Relaxed structures from a DFT study of Fe on C's site in C (Fd-3m)

They can include metastable forms and reference structures, such as a clean host or a free molecule. Learned potentials proposed many of the starting structures, and made any amorphous part.

A periodic cell (C127Fe, charge -2), relaxed in r2SCAN:
128
Lattice="7.1195 -7.1195 0 7.1195 0 7.1195 0 -7.1195 7.1195" pbc="T T T"
C 4.887 -3.998 1.328
C 3.127 -2.245 1.332
C 6.608 -5.74 1.408
C 1.391 -0.587 1.482
C 5.773 -6.663 2.239
C 4.004 -4.896 2.224
C 2.221 -3.121 2.229
C 7.575 -8.491 2.263
C 6.672 -7.57 3.118
C 4.885 -5.795 3.124
C 8.451 -5.79 3.12
C 3.115 -4.008 3.11
C 6.679 -3.995 3.127
C 1.322 -2.251 3.139
C 4.896 -2.225 3.114
C 3.129 -0.443 3.135
C 7.571 -10.226 3.996
C 5.782 -8.453 4.01
C 9.341 -8.459 4.011
C 4.008 -6.669 3.995
C 7.559 -6.678 4.006
C 2.223 -4.887 3.994
C 5.78 -4.895 4.005
C 4.002 -3.115 4.004
C 6.672 -9.345 4.895
C 4.889 -7.565 4.896
C 8.452 -7.565 4.897
C 3.138 -5.789 4.866
C 6.672 -5.786 4.895
C 10.234 -5.785 4.898
C 1.322 -3.964 4.854
C 4.897 -4.006 4.896
C 8.453 -4.006 4.896
C 3.114 -2.22 4.898
C 6.679 -2.237 4.885
C 4.887 -0.437 4.887
C 7.579 -11.971 5.738
C 2.243 -6.651 5.741
C 5.781 -10.233 5.788
C 9.341 -10.225 5.776
C 3.992 -8.451 5.789
C 7.56 -8.455 5.786
C 11.124 -8.453 5.784
C 5.777 -6.674 5.786
C 9.342 -6.677 5.787
C 4.004 -4.891 5.781
C 7.559 -4.896 5.786
C 5.779 -3.116 5.785
C 1.485 -5.568 6.448
C 6.61 -0.511 6.626
C 6.676 -11.126 6.669
C 4.888 -9.344 6.674
C 8.452 -9.342 6.674
C 3.095 -7.56 6.678
C 6.669 -7.565 6.675
C 10.237 -7.565 6.677
C 4.888 -5.786 6.675
C 8.453 -5.785 6.675
C 12.022 -5.788 6.678
C 3.135 -3.978 6.678
C 6.671 -4.005 6.676
C 10.233 -4.007 6.675
C 4.886 -2.232 6.684
C 8.45 -2.228 6.679
Fe 7.745 -13.731 7.507
C 9.363 -11.974 7.541
C 5.777 -12.01 7.58
C 4.004 -10.24 7.57
C 7.559 -10.238 7.561
C 11.128 -10.226 7.559
C 2.227 -8.485 7.593
C 5.777 -8.455 7.565
C 9.34 -8.454 7.564
C 12.894 -8.466 7.553
C 3.987 -6.676 7.564
C 7.559 -6.675 7.564
C 11.128 -6.676 7.566
C 5.776 -4.896 7.564
C 9.342 -4.897 7.566
C 7.559 -3.115 7.567
C 3.094 -5.79 8.45
C 8.453 -11.125 8.45
C 6.672 -9.346 8.453
C 10.234 -9.344 8.453
C 4.886 -7.565 8.454
C 8.453 -7.565 8.454
C 12.02 -7.565 8.455
C 6.669 -5.785 8.454
C 10.236 -5.787 8.454
C 4.888 -4.006 8.456
C 8.452 -4.007 8.454
C 6.673 -2.227 8.459
C 11.111 -12.02 9.341
C 5.781 -10.235 9.346
C 9.337 -10.233 9.342
C 12.901 -10.238 9.342
C 4.002 -8.459 9.348
C 7.56 -8.455 9.344
C 11.122 -8.453 9.341
C 5.777 -6.676 9.343
C 9.34 -6.675 9.344
C 7.56 -4.896 9.343
C 9.347 -13.823 9.378
C 7.548 -12.006 9.36
C 10.228 -11.126 10.234
C 8.454 -9.345 10.233
C 12.013 -9.345 10.235
C 6.672 -7.564 10.235
C 10.235 -7.565 10.232
C 4.888 -5.785 10.233
C 8.452 -5.785 10.23
C 6.673 -4.004 10.233
C 11.123 -13.8 11.129
C 9.338 -12.018 11.127
C 12.901 -12.017 11.121
C 7.559 -10.234 11.125
C 11.119 -10.235 11.126
C 5.781 -8.456 11.124
C 9.337 -8.452 11.121
C 7.561 -6.672 11.126
C 12.013 -11.126 12.015
C 10.227 -9.345 12.016
C 8.454 -7.562 12.013
C 6.676 -5.779 12.013
C 12.898 -13.81 12.897
C 11.125 -12.019 12.91
C 9.336 -10.237 12.908
C 7.548 -8.467 12.895

A periodic cell (C127Fe, charge -2, atomic moments summing to 1.5 μB), relaxed in r2SCAN:
128
Lattice="7.1195 -7.1195 0 7.1195 0 7.1195 0 -7.1195 7.1195" pbc="T T T"
C 4.878 -3.989 1.327
C 3.136 -2.245 1.329
C 6.549 -5.704 1.419
C 1.474 -0.587 1.483
C 7.587 -8.476 2.248
C 5.757 -6.66 2.24
C 3.999 -4.894 2.225
C 2.225 -3.119 2.228
C 6.677 -7.565 3.11
C 4.878 -5.793 3.13
C 8.453 -5.79 3.109
C 3.114 -4.007 3.112
C 6.678 -3.994 3.124
C 1.327 -2.245 3.135
C 4.898 -2.224 3.113
C 3.137 -0.439 3.136
C 7.572 -10.233 4.003
C 5.785 -8.452 4.004
C 9.345 -8.457 4.01
C 4.005 -6.669 3.999
C 7.561 -6.675 4
C 2.225 -4.892 3.999
C 5.779 -4.894 4.006
C 4.004 -3.114 4.004
C 6.676 -9.345 4.893
C 4.894 -7.564 4.893
C 8.453 -7.564 4.893
C 3.138 -5.791 4.871
C 6.674 -5.784 4.892
C 10.232 -5.784 4.893
C 1.327 -3.982 4.871
C 4.897 -4.005 4.895
C 8.453 -4.003 4.893
C 3.114 -2.223 4.897
C 6.678 -2.234 4.883
C 4.877 -0.436 4.878
C 7.588 -11.99 5.758
C 5.786 -10.236 5.786
C 9.344 -10.23 5.781
C 7.562 -8.454 5.784
C 11.118 -8.455 5.783
C 4.003 -8.45 5.788
C 5.783 -6.674 5.783
C 9.34 -6.675 5.783
C 2.25 -6.648 5.757
C 4.008 -4.892 5.781
C 7.561 -4.893 5.784
C 5.78 -3.115 5.784
C 1.473 -5.641 6.525
C 6.549 -0.524 6.589
C 6.678 -11.13 6.673
C 4.894 -9.346 6.673
C 8.453 -9.344 6.674
C 3.113 -7.561 6.675
C 6.674 -7.565 6.674
C 10.232 -7.564 6.674
C 4.895 -5.784 6.674
C 8.453 -5.783 6.673
C 12.008 -5.785 6.674
C 3.137 -3.982 6.68
C 6.674 -4.002 6.674
C 10.232 -4.003 6.674
C 4.879 -2.239 6.682
C 8.452 -2.218 6.68
C 9.369 -11.989 7.537
C 12.878 -8.467 7.549
Fe 7.622 -13.793 7.563
C 5.757 -11.999 7.579
C 4.005 -10.237 7.569
C 7.561 -10.239 7.562
C 11.125 -10.229 7.559
C 2.25 -8.478 7.589
C 5.782 -8.456 7.563
C 9.34 -8.455 7.563
C 4.001 -6.674 7.563
C 7.562 -6.674 7.563
C 11.12 -6.674 7.564
C 5.783 -4.893 7.564
C 9.34 -4.893 7.564
C 7.562 -3.109 7.565
C 8.453 -11.13 8.447
C 6.675 -9.346 8.452
C 10.232 -9.345 8.454
C 4.896 -7.564 8.453
C 8.453 -7.565 8.454
C 12.008 -7.564 8.454
C 3.113 -5.786 8.451
C 6.674 -5.784 8.454
C 10.232 -5.784 8.453
C 4.894 -4.003 8.454
C 8.453 -4.003 8.454
C 6.678 -2.218 8.454
C 11.122 -12.018 9.339
C 5.781 -10.232 9.343
C 9.337 -10.238 9.34
C 12.905 -10.233 9.341
C 4.009 -8.456 9.346
C 7.562 -8.456 9.344
C 11.118 -8.452 9.341
C 5.782 -6.674 9.345
C 9.34 -6.674 9.344
C 7.562 -4.894 9.343
C 9.37 -13.819 9.37
C 7.544 -12.006 9.352
C 10.232 -11.125 10.232
C 8.454 -9.345 10.234
C 12.014 -9.342 10.232
C 6.675 -7.563 10.234
C 10.232 -7.564 10.234
C 4.894 -5.783 10.235
C 8.453 -5.784 10.233
C 6.676 -4.003 10.234
C 11.125 -13.799 11.127
C 9.338 -12.017 11.121
C 12.905 -12.016 11.124
C 7.557 -10.234 11.123
C 11.121 -10.233 11.123
C 5.78 -8.453 11.121
C 9.338 -8.451 11.126
C 7.561 -6.672 11.128
C 12.014 -11.125 12.014
C 10.232 -9.343 12.015
C 8.453 -7.558 12.018
C 6.677 -5.783 12.018
C 12.876 -13.808 12.887
C 11.118 -12.016 12.905
C 9.337 -10.231 12.907
C 7.544 -8.46 12.894

A periodic cell (C127Fe), relaxed in r2SCAN:
128
Lattice="7.1195 -7.1195 0 7.1195 0 7.1195 0 -7.1195 7.1195" pbc="T T T"
C 4.878 -3.987 1.333
C 3.13 -2.239 1.335
C 6.563 -5.672 1.446
C 1.442 -0.551 1.441
C 7.572 -8.479 2.249
C 5.759 -6.669 2.249
C 3.998 -4.893 2.225
C 2.224 -3.119 2.226
C 6.677 -7.563 3.121
C 4.879 -5.785 3.13
C 8.454 -5.786 3.12
C 3.115 -4.004 3.114
C 6.673 -3.988 3.13
C 1.333 -2.24 3.13
C 4.896 -2.224 3.113
C 3.131 -0.444 3.129
C 7.566 -10.234 4.004
C 5.783 -8.453 4.005
C 9.344 -8.456 4.008
C 4.003 -6.673 4.004
C 7.563 -6.674 4.007
C 2.225 -4.892 3.999
C 5.782 -4.894 4.01
C 4.004 -3.114 4.004
C 6.675 -9.343 4.894
C 4.895 -7.564 4.895
C 8.455 -7.564 4.896
C 3.131 -5.784 4.878
C 6.675 -5.784 4.896
C 10.234 -5.785 4.894
C 1.333 -3.989 4.878
C 4.895 -4.005 4.895
C 8.455 -4.005 4.895
C 3.115 -2.224 4.894
C 6.674 -2.241 4.877
C 4.878 -0.444 4.877
C 7.572 -11.988 5.758
C 5.784 -10.232 5.783
C 9.344 -10.229 5.782
C 4.005 -8.454 5.784
C 7.563 -8.453 5.784
C 11.118 -8.455 5.782
C 2.247 -6.667 5.761
C 5.784 -6.675 5.785
C 9.342 -6.674 5.784
C 4.008 -4.894 5.782
C 7.564 -4.895 5.785
C 5.782 -3.12 5.783
C 1.443 -5.677 6.566
C 6.562 -0.557 6.561
C 6.677 -11.117 6.673
C 4.896 -9.343 6.673
C 8.455 -9.342 6.674
C 3.121 -7.563 6.674
C 6.675 -7.564 6.674
C 10.232 -7.564 6.673
C 4.897 -5.784 6.674
C 8.455 -5.785 6.674
C 12.009 -5.786 6.675
C 3.131 -3.989 6.673
C 6.675 -4.007 6.674
C 10.234 -4.005 6.674
C 4.879 -2.241 6.674
C 8.455 -2.23 6.676
Fe 7.553 -13.793 7.564
C 5.76 -11.989 7.568
C 9.367 -11.991 7.557
C 4.003 -10.233 7.564
C 7.563 -10.232 7.564
C 11.122 -10.234 7.563
C 2.247 -8.476 7.57
C 5.784 -8.453 7.563
C 9.343 -8.453 7.564
C 12.879 -8.478 7.559
C 4.006 -6.674 7.563
C 7.563 -6.674 7.564
C 11.121 -6.674 7.563
C 5.784 -4.895 7.564
C 9.342 -4.895 7.564
C 7.563 -3.117 7.564
C 8.455 -11.118 8.452
C 6.675 -9.342 8.453
C 10.234 -9.343 8.454
C 4.897 -7.564 8.453
C 8.455 -7.564 8.453
C 12.009 -7.562 8.452
C 3.121 -5.785 8.453
C 6.675 -5.784 8.454
C 10.233 -5.784 8.453
C 4.896 -4.005 8.453
C 8.455 -4.006 8.454
C 6.677 -2.231 8.454
C 11.125 -12.014 9.343
C 5.782 -10.228 9.344
C 9.343 -10.232 9.343
C 12.903 -10.235 9.343
C 4.009 -8.455 9.345
C 7.563 -8.453 9.342
C 11.122 -8.453 9.343
C 5.784 -6.674 9.343
C 9.343 -6.674 9.343
C 7.563 -4.895 9.343
C 9.367 -13.8 9.366
C 7.561 -11.991 9.366
C 10.234 -11.125 10.233
C 8.455 -9.343 10.232
C 12.015 -9.343 10.233
C 6.675 -7.564 10.231
C 10.234 -7.564 10.233
C 4.896 -5.784 10.232
C 8.455 -5.784 10.232
C 6.675 -4.005 10.233
C 11.123 -13.794 11.123
C 9.343 -12.014 11.125
C 12.903 -12.014 11.122
C 7.564 -10.234 11.123
C 11.123 -10.234 11.123
C 5.782 -8.455 11.118
C 9.343 -8.454 11.122
C 7.563 -6.674 11.121
C 12.015 -11.124 12.013
C 10.235 -9.343 12.014
C 8.455 -7.562 12.007
C 6.677 -5.784 12.007
C 12.878 -13.799 12.878
C 11.121 -12.014 12.903
C 9.343 -10.235 12.904
C 7.561 -8.476 12.88

A periodic cell (C127Fe, charge -4, atomic moments summing to 1.7 μB), relaxed in r2SCAN:
128
Lattice="7.1195 -7.1195 0 7.1195 0 7.1195 0 -7.1195 7.1195" pbc="T T T"
C 4.875 -3.987 1.328
C 3.135 -2.244 1.326
C 6.547 -5.673 1.453
C 1.465 -0.585 1.48
C 7.586 -8.467 2.24
C 5.763 -6.651 2.24
C 4 -4.897 2.225
C 2.223 -3.115 2.229
C 6.68 -7.56 3.104
C 4.874 -5.792 3.134
C 8.451 -5.788 3.109
C 3.111 -4.004 3.112
C 6.68 -3.986 3.132
C 1.33 -2.251 3.137
C 4.898 -2.225 3.11
C 3.138 -0.435 3.137
C 7.581 -10.234 4.004
C 5.787 -8.452 4.003
C 9.344 -8.458 4.008
C 4.005 -6.665 4.001
C 7.565 -6.675 3.999
C 2.225 -4.89 4
C 5.779 -4.892 4.008
C 4.001 -3.115 4.004
C 6.676 -9.346 4.894
C 4.893 -7.564 4.893
C 8.453 -7.562 4.895
C 3.137 -5.794 4.872
C 6.674 -5.785 4.893
C 10.236 -5.785 4.895
C 1.33 -3.978 4.871
C 4.898 -4.004 4.897
C 8.458 -4.003 4.893
C 3.111 -2.225 4.896
C 6.68 -2.242 4.875
C 4.874 -0.437 4.874
C 7.585 -12 5.768
C 5.789 -10.234 5.787
C 9.342 -10.233 5.778
C 7.565 -8.454 5.786
C 11.12 -8.451 5.783
C 4.003 -8.449 5.787
C 5.782 -6.673 5.783
C 9.343 -6.677 5.781
C 2.238 -6.649 5.76
C 4.005 -4.892 5.781
C 7.564 -4.894 5.783
C 5.779 -3.117 5.781
C 1.466 -5.642 6.527
C 6.547 -0.556 6.555
C 6.679 -11.136 6.677
C 4.893 -9.345 6.673
C 8.451 -9.344 6.676
C 3.104 -7.561 6.676
C 6.674 -7.564 6.674
C 10.237 -7.565 6.673
C 4.892 -5.785 6.674
C 8.456 -5.781 6.672
C 12.017 -5.786 6.676
C 3.135 -3.985 6.682
C 6.674 -4.002 6.673
C 10.236 -4.006 6.674
C 4.875 -2.241 6.679
C 8.453 -2.217 6.676
C 9.359 -11.992 7.539
C 12.884 -8.465 7.54
Fe 7.604 -13.793 7.563
C 5.764 -12.003 7.587
C 4.004 -10.236 7.571
C 7.563 -10.24 7.564
C 11.124 -10.231 7.556
C 2.239 -8.475 7.589
C 5.782 -8.457 7.564
C 9.342 -8.455 7.564
C 3.993 -6.674 7.564
C 7.561 -6.674 7.563
C 11.124 -6.674 7.564
C 5.782 -4.891 7.563
C 9.342 -4.893 7.563
C 7.563 -3.108 7.563
C 8.453 -11.131 8.452
C 6.674 -9.346 8.454
C 10.236 -9.342 8.453
C 4.893 -7.563 8.453
C 8.456 -7.567 8.455
C 12.017 -7.563 8.452
C 3.104 -5.787 8.451
C 6.674 -5.784 8.453
C 10.237 -5.783 8.454
C 4.893 -4.003 8.454
C 8.451 -4.004 8.451
C 6.68 -2.212 8.45
C 11.123 -12.019 9.34
C 5.779 -10.231 9.346
C 9.338 -10.235 9.34
C 12.908 -10.233 9.34
C 4.005 -8.456 9.346
C 7.564 -8.454 9.344
C 11.122 -8.449 9.339
C 5.782 -6.675 9.344
C 9.343 -6.672 9.346
C 7.565 -4.894 9.342
C 9.358 -13.819 9.368
C 7.539 -11.999 9.362
C 10.233 -11.126 10.232
C 8.458 -9.345 10.233
C 12.018 -9.342 10.232
C 6.674 -7.563 10.235
C 10.236 -7.563 10.232
C 4.893 -5.784 10.234
C 8.453 -5.786 10.232
C 6.676 -4.002 10.233
C 11.125 -13.803 11.126
C 9.338 -12.017 11.123
C 12.906 -12.016 11.124
C 7.563 -10.234 11.123
C 11.123 -10.234 11.123
C 5.779 -8.456 11.119
C 9.338 -8.451 11.123
C 7.565 -6.673 11.128
C 12.017 -11.126 12.014
C 10.232 -9.342 12.015
C 8.452 -7.56 12.017
C 6.68 -5.788 12.023
C 12.883 -13.816 12.888
C 11.123 -12.018 12.907
C 9.338 -10.232 12.906
C 7.539 -8.468 12.885

A periodic cell (C127Fe, charge -3, atomic moments summing to 2.2 μB), relaxed in r2SCAN:
128
Lattice="7.1195 -7.1195 0 7.1195 0 7.1195 0 -7.1195 7.1195" pbc="T T T"
C 4.876 -3.986 1.327
C 3.135 -2.244 1.326
C 6.544 -5.664 1.456
C 1.467 -0.58 1.472
C 7.588 -8.471 2.242
C 5.764 -6.651 2.239
C 4 -4.893 2.226
C 2.224 -3.117 2.227
C 6.678 -7.561 3.106
C 4.876 -5.792 3.133
C 8.453 -5.787 3.11
C 3.112 -4.006 3.112
C 6.682 -3.987 3.131
C 1.327 -2.244 3.134
C 4.897 -2.222 3.112
C 3.135 -0.436 3.133
C 7.575 -10.234 4.004
C 9.344 -8.457 4.007
C 5.787 -8.45 4.003
C 4.004 -6.667 4.001
C 7.563 -6.673 3.999
C 2.224 -4.892 4.001
C 5.779 -4.892 4.007
C 4.003 -3.114 4.004
C 6.677 -9.345 4.893
C 4.894 -7.564 4.893
C 8.454 -7.563 4.893
C 3.135 -5.793 4.874
C 6.675 -5.784 4.892
C 10.236 -5.785 4.893
C 1.327 -3.984 4.873
C 4.897 -4.006 4.896
C 8.456 -4.003 4.892
C 3.112 -2.223 4.896
C 6.682 -2.242 4.877
C 4.875 -0.437 4.875
C 7.589 -11.996 5.765
C 5.788 -10.236 5.788
C 9.344 -10.231 5.781
C 7.564 -8.454 5.784
C 11.119 -8.456 5.781
C 4.002 -8.449 5.789
C 5.782 -6.673 5.783
C 9.342 -6.675 5.783
C 2.241 -6.648 5.763
C 4.006 -4.893 5.782
C 7.563 -4.893 5.783
C 5.78 -3.117 5.782
C 1.467 -5.648 6.536
C 6.544 -0.564 6.551
C 6.679 -11.132 6.677
C 4.894 -9.346 6.673
C 8.453 -9.345 6.675
C 3.109 -7.561 6.676
C 6.674 -7.564 6.674
C 10.235 -7.564 6.674
C 4.893 -5.784 6.674
C 8.455 -5.783 6.672
C 12.018 -5.786 6.676
C 3.135 -3.985 6.682
C 6.675 -4.002 6.674
C 10.236 -4.004 6.674
C 4.876 -2.243 6.681
C 8.453 -2.219 6.676
C 9.361 -11.993 7.537
C 12.883 -8.469 7.54
Fe 7.586 -13.793 7.563
C 5.764 -11.998 7.587
C 4.003 -10.236 7.571
C 7.563 -10.239 7.564
C 11.123 -10.231 7.557
C 2.242 -8.474 7.59
C 5.782 -8.455 7.564
C 9.342 -8.454 7.563
C 3.997 -6.674 7.563
C 7.563 -6.674 7.563
C 11.126 -6.674 7.564
C 5.782 -4.893 7.563
C 9.342 -4.894 7.564
C 7.563 -3.109 7.563
C 6.679 -2.216 8.45
C 8.453 -11.129 8.451
C 6.675 -9.345 8.453
C 10.236 -9.344 8.453
C 4.894 -7.563 8.453
C 8.454 -7.565 8.455
C 12.018 -7.562 8.452
C 3.109 -5.786 8.451
C 6.674 -5.784 8.454
C 10.235 -5.784 8.453
C 4.894 -4.003 8.454
C 8.453 -4.003 8.453
C 11.121 -12.019 9.338
C 5.78 -10.231 9.345
C 9.338 -10.236 9.339
C 12.908 -10.232 9.339
C 4.006 -8.455 9.345
C 7.563 -8.455 9.344
C 11.124 -8.449 9.339
C 5.782 -6.675 9.345
C 9.343 -6.673 9.344
C 7.564 -4.894 9.343
C 9.36 -13.82 9.364
C 7.538 -11.997 9.361
C 10.234 -11.125 10.232
C 8.456 -9.345 10.235
C 12.017 -9.342 10.231
C 6.675 -7.563 10.235
C 10.235 -7.562 10.234
C 4.894 -5.783 10.235
C 8.454 -5.785 10.234
C 6.676 -4.003 10.234
C 11.123 -13.801 11.125
C 9.338 -12.018 11.121
C 12.907 -12.018 11.125
C 7.561 -10.234 11.123
C 11.124 -10.233 11.123
C 5.779 -8.455 11.12
C 9.338 -8.45 11.125
C 7.563 -6.675 11.129
C 12.017 -11.126 12.015
C 10.233 -9.343 12.015
C 8.453 -7.561 12.017
C 6.678 -5.787 12.021
C 12.883 -13.817 12.887
C 11.124 -12.018 12.908
C 9.338 -10.232 12.908
C 7.538 -8.47 12.886

A periodic cell (C127Fe, charge -1, atomic moments summing to 0.8 μB), relaxed in r2SCAN:
128
Lattice="7.1195 -7.1195 0 7.1195 0 7.1195 0 -7.1195 7.1195" pbc="T T T"
C 4.885 -3.993 1.329
C 3.132 -2.245 1.334
C 6.585 -5.702 1.42
C 1.438 -0.6 1.494
C 5.769 -6.667 2.242
C 4.003 -4.894 2.224
C 2.224 -3.121 2.229
C 7.574 -8.493 2.265
C 6.675 -7.568 3.121
C 4.885 -5.79 3.125
C 8.453 -5.788 3.12
C 3.116 -4.007 3.111
C 6.677 -3.992 3.127
C 1.328 -2.251 3.141
C 4.897 -2.224 3.113
C 3.133 -0.444 3.136
C 7.566 -10.234 4.004
C 5.781 -8.453 4.008
C 9.343 -8.459 4.012
C 4.005 -6.671 4
C 7.561 -6.676 4.006
C 2.224 -4.889 3.996
C 5.782 -4.894 4.007
C 4.004 -3.114 4.004
C 6.673 -9.344 4.895
C 4.89 -7.564 4.896
C 8.454 -7.564 4.897
C 3.133 -5.785 4.872
C 6.673 -5.785 4.895
C 10.234 -5.784 4.895
C 1.328 -3.977 4.866
C 4.896 -4.005 4.895
C 8.454 -4.005 4.895
C 3.116 -2.222 4.896
C 6.677 -2.237 4.881
C 4.885 -0.439 4.882
C 7.574 -11.974 5.743
C 5.781 -10.231 5.785
C 9.343 -10.226 5.779
C 3.995 -8.45 5.787
C 7.561 -8.453 5.785
C 11.123 -8.454 5.783
C 2.24 -6.654 5.75
C 5.779 -6.674 5.785
C 9.342 -6.675 5.785
C 4.006 -4.891 5.78
C 7.561 -4.895 5.785
C 5.782 -3.117 5.783
C 1.438 -5.628 6.514
C 6.585 -0.527 6.588
C 6.676 -11.119 6.669
C 4.89 -9.342 6.673
C 8.454 -9.342 6.673
C 3.104 -7.559 6.678
C 6.672 -7.564 6.674
C 10.236 -7.563 6.674
C 4.891 -5.784 6.674
C 8.454 -5.784 6.674
C 12.016 -5.785 6.675
C 3.132 -3.984 6.674
C 6.673 -4.005 6.675
C 10.234 -4.005 6.674
C 4.885 -2.235 6.679
C 8.453 -2.228 6.678
C 9.359 -11.983 7.544
Fe 7.661 -13.793 7.563
C 5.77 -11.998 7.57
C 4.005 -10.238 7.567
C 7.561 -10.233 7.561
C 11.124 -10.23 7.56
C 2.239 -8.484 7.583
C 5.78 -8.453 7.564
C 9.343 -8.453 7.563
C 12.89 -8.47 7.557
C 3.994 -6.674 7.564
C 7.561 -6.674 7.564
C 11.125 -6.674 7.563
C 5.779 -4.895 7.564
C 9.343 -4.896 7.564
C 7.561 -3.115 7.566
C 8.453 -11.12 8.449
C 3.104 -5.789 8.449
C 6.673 -9.343 8.452
C 10.234 -9.343 8.453
C 4.891 -7.564 8.453
C 8.454 -7.564 8.453
C 12.016 -7.563 8.453
C 6.672 -5.784 8.453
C 10.236 -5.785 8.453
C 4.89 -4.006 8.454
C 8.454 -4.007 8.454
C 6.676 -2.229 8.458
C 11.115 -12.017 9.34
C 5.782 -10.231 9.344
C 9.339 -10.232 9.341
C 12.901 -10.237 9.342
C 4.006 -8.457 9.347
C 7.561 -8.453 9.342
C 11.123 -8.452 9.341
C 5.779 -6.674 9.342
C 9.342 -6.674 9.342
C 7.561 -4.895 9.342
C 9.36 -13.813 9.377
C 7.556 -11.998 9.36
C 10.23 -11.125 10.232
C 8.454 -9.343 10.232
C 12.013 -9.344 10.233
C 6.673 -7.563 10.232
C 10.235 -7.564 10.232
C 4.89 -5.784 10.231
C 8.454 -5.783 10.23
C 6.673 -4.004 10.232
C 11.125 -13.797 11.127
C 9.34 -12.016 11.126
C 12.9 -12.014 11.119
C 7.561 -10.234 11.123
C 11.12 -10.234 11.123
C 5.782 -8.454 11.12
C 9.34 -8.452 11.121
C 7.561 -6.672 11.121
C 12.013 -11.124 12.013
C 10.23 -9.343 12.014
C 8.453 -7.56 12.008
C 6.675 -5.78 12.006
C 12.889 -13.8 12.885
C 11.123 -12.016 12.905
C 9.339 -10.235 12.906
C 7.556 -8.47 12.886

A periodic cell (C127Fe, charge +1, atomic moments summing to 1 μB), relaxed in r2SCAN:
128
Lattice="7.1195 -7.1195 0 7.1195 0 7.1195 0 -7.1195 7.1195" pbc="T T T"
C 4.876 -3.984 1.338
C 3.132 -2.241 1.338
C 1.454 -0.558 1.438
C 6.554 -5.651 1.458
C 7.565 -8.478 2.244
C 5.762 -6.671 2.245
C 3.997 -4.892 2.226
C 2.225 -3.12 2.225
C 6.676 -7.562 3.121
C 4.878 -5.78 3.13
C 8.456 -5.786 3.121
C 3.114 -4.005 3.115
C 6.669 -3.986 3.131
C 1.337 -2.24 3.128
C 4.895 -2.223 3.114
C 3.13 -0.448 3.128
C 7.562 -10.234 4.004
C 5.783 -8.454 4.005
C 9.344 -8.455 4.007
C 4.003 -6.675 4.004
C 7.564 -6.674 4.006
C 2.224 -4.893 4
C 5.781 -4.893 4.009
C 4.003 -3.114 4.004
C 6.675 -9.342 4.894
C 4.897 -7.563 4.894
C 8.455 -7.564 4.895
C 3.13 -5.78 4.88
C 6.675 -5.784 4.896
C 10.234 -5.785 4.895
C 1.337 -3.989 4.88
C 4.894 -4.006 4.894
C 8.455 -4.007 4.894
C 3.114 -2.224 4.893
C 6.669 -2.243 4.877
C 4.878 -0.448 4.878
C 7.565 -11.99 5.764
C 5.782 -10.229 5.782
C 9.344 -10.228 5.782
C 4.007 -8.454 5.782
C 7.563 -8.452 5.784
C 11.117 -8.456 5.782
C 2.247 -6.673 5.765
C 5.785 -6.674 5.784
C 9.342 -6.674 5.784
C 4.009 -4.893 5.782
C 7.564 -4.896 5.784
C 5.781 -3.122 5.782
C 6.554 -0.579 6.549
C 1.454 -5.673 6.57
C 6.675 -11.111 6.674
C 4.896 -9.342 6.673
C 8.455 -9.34 6.673
C 3.126 -7.564 6.674
C 6.676 -7.563 6.674
C 10.232 -7.564 6.673
C 4.898 -5.784 6.673
C 8.454 -5.785 6.674
C 12.006 -5.785 6.676
C 3.132 -3.987 6.67
C 6.675 -4.008 6.673
C 10.235 -4.006 6.674
C 4.875 -2.245 6.67
C 8.458 -2.238 6.675
Fe 7.534 -13.795 7.564
C 5.758 -11.984 7.565
C 9.369 -11.989 7.564
C 4.003 -10.233 7.562
C 7.564 -10.227 7.564
C 11.122 -10.235 7.566
C 2.25 -8.48 7.563
C 5.785 -8.452 7.563
C 9.342 -8.452 7.564
C 12.877 -8.484 7.563
C 4.009 -6.674 7.564
C 7.563 -6.674 7.564
C 11.119 -6.674 7.564
C 5.784 -4.895 7.564
C 9.342 -4.896 7.563
C 7.564 -3.121 7.563
C 8.458 -11.111 8.452
C 6.675 -9.339 8.454
C 10.234 -9.342 8.453
C 4.898 -7.564 8.454
C 8.454 -7.563 8.453
C 12.006 -7.563 8.451
C 3.126 -5.784 8.453
C 6.675 -5.785 8.453
C 10.232 -5.784 8.454
C 4.896 -4.006 8.454
C 8.455 -4.008 8.454
C 6.674 -2.238 8.453
C 11.126 -12.013 9.345
C 5.781 -10.226 9.345
C 9.345 -10.229 9.345
C 12.901 -10.238 9.345
C 4.009 -8.455 9.344
C 7.564 -8.452 9.343
C 11.121 -8.454 9.344
C 5.784 -6.673 9.343
C 9.342 -6.674 9.343
C 7.563 -4.896 9.343
C 9.366 -13.795 9.362
C 7.57 -11.988 9.365
C 10.235 -11.124 10.233
C 8.456 -9.341 10.233
C 12.015 -9.344 10.233
C 6.675 -7.564 10.231
C 10.234 -7.563 10.233
C 4.896 -5.785 10.233
C 8.455 -5.784 10.232
C 6.675 -4.006 10.234
C 11.122 -13.792 11.123
C 9.345 -12.014 11.125
C 12.902 -12.014 11.122
C 7.568 -10.234 11.123
C 11.123 -10.234 11.123
C 5.782 -8.455 11.118
C 9.345 -8.453 11.121
C 7.564 -6.674 11.12
C 12.015 -11.124 12.014
C 10.235 -9.344 12.013
C 8.456 -7.562 12.006
C 6.677 -5.786 12.006
C 12.881 -13.796 12.882
C 11.121 -12.014 12.902
C 9.345 -10.239 12.901
C 7.57 -8.48 12.881
